Relaxed structures: SiO2

In SiO2, a fraction x of the Si atoms was replaced by Sn. Every composition used one cell of 9 atoms with 3 of these sites, and the atoms and the lattice relaxed.

SnSi2O6 (C2), relaxed in r2SCAN+D3(BJ)-ATM (our DFT code):
{"group": "C2", "cell": {"a": 9.146, "b": 4.797, "c": 5.634, "beta": 90.53}, "sites": [["O", "4c", 0.0698, 0.3154, 0.2474], ["O", "4c", 0.1512, 0.784, 0.6351], ["O", "4c", 0.2268, 0.8992, 0.0819], ["Si", "4c", 0.2294, 0.2262, 0.156], ["Sn", "2b", 0, 0.5505, 0.5]]}

SnSi2O6 (C2), relaxed in SCAN+rVV10 (VASP):
{"group": "C2", "cell": {"a": 9.116, "b": 4.772, "c": 5.617, "beta": 90.5}, "sites": [["O", "4c", 0.0678, 0.3152, 0.2456], ["O", "4c", 0.1532, 0.787, 0.6337], ["O", "4c", 0.2268, 0.8961, 0.0836], ["Si", "4c", 0.2282, 0.225, 0.156], ["Sn", "2b", 0, 0.5536, 0.5]]}

SnO2 (P3221), relaxed in r2SCAN+D3(BJ)-ATM (our DFT code):
{"group": "P3_221", "cell": {"a": 5.185, "c": 6.202}, "sites": [["O", "6c", 0.0386, 0.6649, 0.588], ["Sn", "3a", 0, 0.4245, "1/3"]]}
